Relaxed structures: InGa2Al3N6

A uniaxial stress strained InGa2Al3N6 along [001]. Positive strain is tensile. Indices refer to the conventional cell of the ordered crystal (Cm). The atoms and the rest of the lattice relaxed, so that the only stress is the imposed one.

InGa2Al3N6 (Cm), relaxed in r2SCAN (VASP):
{"group": "Cm", "cell": {"a": 16.694, "b": 3.191, "c": 5.193, "beta": 90.16}, "sites": [["Al", "2a", 0.2207, 0, 0.5055], ["Al", "2a", 0.3913, 0.5, 0.5001], ["Al", "2a", 0.4473, 0, 0.9977], ["Ga", "2a", 0.0547, 0.5, 0.5008], ["Ga", "2a", 0.1071, 0, 0.001], ["In", "2a", 0.28, 0.5, 0.0028], ["N", "2a", 0.0524, 0.5, 0.8795], ["N", "2a", 0.1129, 0, 0.3792], ["N", "2a", 0.2123, 0, 0.8605], ["N", "2a", 0.2789, 0.5, 0.4179], ["N", "2a", 0.4008, 0.5, 0.8665], ["N", "2a", 0.4416, 0, 0.3685]]}

InGa2Al3N6 (Cm), relaxed in PBEsol (VASP):
{"group": "Cm", "cell": {"a": 16.684, "b": 3.192, "c": 5.191, "beta": 90.18}, "sites": [["Al", "2a", 0.0527, 0.5, 0.0019], ["Al", "2a", 0.1087, 0, 0.5], ["Al", "2a", 0.2795, 0.5, 0.4952], ["Ga", "2a", 0.3929, 0.5, 0.999], ["Ga", "2a", 0.4452, 0, 0.4995], ["In", "2a", 0.22, 0, 0.9969], ["N", "2a", 0.0579, 0.5, 0.6308], ["N", "2a", 0.0994, 0, 0.1329], ["N", "2a", 0.2212, 0, 0.5827], ["N", "2a", 0.2877, 0.5, 0.1384], ["N", "2a", 0.3876, 0.5, 0.6214], ["N", "2a", 0.4472, 0, 0.1214]]}

InGa2Al3N6 (Cm), -0.5% uniaxial strain along [001], relaxed in r2SCAN (VASP):
{"group": "Cm", "cell": {"a": 16.713, "b": 3.194, "c": 5.167, "beta": 90.16}, "sites": [["Al", "2a", 0.0527, 0.5, 0.0025], ["Al", "2a", 0.1087, 0, 0.5003], ["Al", "2a", 0.2794, 0.5, 0.4951], ["Ga", "2a", 0.3929, 0.5, 0.9994], ["Ga", "2a", 0.4453, 0, 0.4996], ["In", "2a", 0.2199, 0, 0.9983], ["N", "2a", 0.0584, 0.5, 0.631], ["N", "2a", 0.0991, 0, 0.133], ["N", "2a", 0.2211, 0, 0.5816], ["N", "2a", 0.2878, 0.5, 0.1388], ["N", "2a", 0.3871, 0.5, 0.6203], ["N", "2a", 0.4476, 0, 0.12]]}

InGa2Al3N6 (Cm), -0.5% uniaxial strain along [001], relaxed in PBEsol (VASP):
{"group": "Cm", "cell": {"a": 16.703, "b": 3.195, "c": 5.165, "beta": 90.18}, "sites": [["Al", "2a", 0.2205, 0, 0.5042], ["Al", "2a", 0.3914, 0.5, 0.4995], ["Al", "2a", 0.4473, 0, 0.9978], ["Ga", "2a", 0.0547, 0.5, 0.5001], ["Ga", "2a", 0.107, 0, 0.0006], ["In", "2a", 0.2801, 0.5, 0.002], ["N", "2a", 0.0528, 0.5, 0.8792], ["N", "2a", 0.1124, 0, 0.3792], ["N", "2a", 0.2122, 0, 0.8622], ["N", "2a", 0.2789, 0.5, 0.4178], ["N", "2a", 0.4007, 0.5, 0.8677], ["N", "2a", 0.442, 0, 0.3698]]}

InGa2Al3N6 (Cm), +0.5% uniaxial strain along [001], relaxed in r2SCAN (VASP):
{"group": "Cm", "cell": {"a": 16.675, "b": 3.188, "c": 5.219, "beta": 90.16}, "sites": [["Al", "2a", 0.0528, 0.5, 0.0023], ["Al", "2a", 0.1088, 0, 0.4994], ["Al", "2a", 0.2793, 0.5, 0.4934], ["Ga", "2a", 0.3929, 0.5, 0.999], ["Ga", "2a", 0.4452, 0, 0.4996], ["In", "2a", 0.2201, 0, 0.9956], ["N", "2a", 0.0584, 0.5, 0.6321], ["N", "2a", 0.0993, 0, 0.1339], ["N", "2a", 0.2212, 0, 0.582], ["N", "2a", 0.2876, 0.5, 0.1397], ["N", "2a", 0.387, 0.5, 0.6215], ["N", "2a", 0.4476, 0, 0.1214]]}

InGa2Al3N6 (Cm), +0.5% uniaxial strain along [001], relaxed in PBEsol (VASP):
{"group": "Cm", "cell": {"a": 16.665, "b": 3.189, "c": 5.217, "beta": 90.18}, "sites": [["Al", "2a", 0.2206, 0, 0.5055], ["Al", "2a", 0.3913, 0.5, 0.5005], ["Al", "2a", 0.4473, 0, 0.9983], ["Ga", "2a", 0.0548, 0.5, 0.5008], ["Ga", "2a", 0.1071, 0, 0.0013], ["In", "2a", 0.2799, 0.5, 0.0042], ["N", "2a", 0.0528, 0.5, 0.8781], ["N", "2a", 0.1125, 0, 0.378], ["N", "2a", 0.2123, 0, 0.8609], ["N", "2a", 0.2788, 0.5, 0.4169], ["N", "2a", 0.4005, 0.5, 0.8666], ["N", "2a", 0.4421, 0, 0.3688]]}

InGa2Al3N6 (Cm), +1% uniaxial strain along [001], relaxed in r2SCAN (VASP):
{"group": "Cm", "cell": {"a": 16.657, "b": 3.185, "c": 5.245, "beta": 90.16}, "sites": [["Al", "2a", 0.2207, 0, 0.5072], ["Al", "2a", 0.3912, 0.5, 0.5011], ["Al", "2a", 0.4472, 0, 0.9978], ["Ga", "2a", 0.0548, 0.5, 0.5005], ["Ga", "2a", 0.1072, 0, 0.0011], ["In", "2a", 0.2799, 0.5, 0.0056], ["N", "2a", 0.0524, 0.5, 0.878], ["N", "2a", 0.1131, 0, 0.3779], ["N", "2a", 0.2124, 0, 0.8598], ["N", "2a", 0.2788, 0.5, 0.4177], ["N", "2a", 0.4006, 0.5, 0.8657], ["N", "2a", 0.4416, 0, 0.3675]]}

InGa2Al3N6 (Cm), +1% uniaxial strain along [001], relaxed in PBEsol (VASP):
{"group": "Cm", "cell": {"a": 16.647, "b": 3.186, "c": 5.243, "beta": 90.17}, "sites": [["Al", "2a", 0.2206, 0, 0.5061], ["Al", "2a", 0.3913, 0.5, 0.5009], ["Al", "2a", 0.4472, 0, 0.9986], ["Ga", "2a", 0.0548, 0.5, 0.5011], ["Ga", "2a", 0.1071, 0, 0.0016], ["In", "2a", 0.2799, 0.5, 0.0053], ["N", "2a", 0.0529, 0.5, 0.8776], ["N", "2a", 0.1125, 0, 0.3775], ["N", "2a", 0.2124, 0, 0.8604], ["N", "2a", 0.2788, 0.5, 0.4165], ["N", "2a", 0.4004, 0.5, 0.8662], ["N", "2a", 0.4421, 0, 0.3683]]}

InGa2Al3N6 (Cm), +1% uniaxial strain along [001], other dimensions held, relaxed in r2SCAN (VASP):
{"group": "Cm", "cell": {"a": 16.694, "b": 3.191, "c": 5.245, "beta": 90.16}, "sites": [["Al", "2a", 0.2207, 0, 0.5071], ["Al", "2a", 0.3912, 0.5, 0.501], ["Al", "2a", 0.4472, 0, 0.9978], ["Ga", "2a", 0.0548, 0.5, 0.5004], ["Ga", "2a", 0.1072, 0, 0.001], ["In", "2a", 0.2799, 0.5, 0.0051], ["N", "2a", 0.0524, 0.5, 0.8782], ["N", "2a", 0.1131, 0, 0.3781], ["N", "2a", 0.2124, 0, 0.8599], ["N", "2a", 0.2788, 0.5, 0.4177], ["N", "2a", 0.4006, 0.5, 0.8659], ["N", "2a", 0.4416, 0, 0.3677]]}

InGa2Al3N6 (Cm), +1% uniaxial strain along [001], other dimensions held, relaxed in PBEsol (VASP):
{"group": "Cm", "cell": {"a": 16.684, "b": 3.192, "c": 5.243, "beta": 90.18}, "sites": [["Al", "2a", 0.2206, 0, 0.506], ["Al", "2a", 0.3913, 0.5, 0.5008], ["Al", "2a", 0.4473, 0, 0.9985], ["Ga", "2a", 0.0548, 0.5, 0.501], ["Ga", "2a", 0.1072, 0, 0.0014], ["In", "2a", 0.2799, 0.5, 0.0049], ["N", "2a", 0.0528, 0.5, 0.8778], ["N", "2a", 0.1125, 0, 0.3777], ["N", "2a", 0.2124, 0, 0.8606], ["N", "2a", 0.2788, 0.5, 0.4165], ["N", "2a", 0.4004, 0.5, 0.8664], ["N", "2a", 0.4421, 0, 0.3685]]}
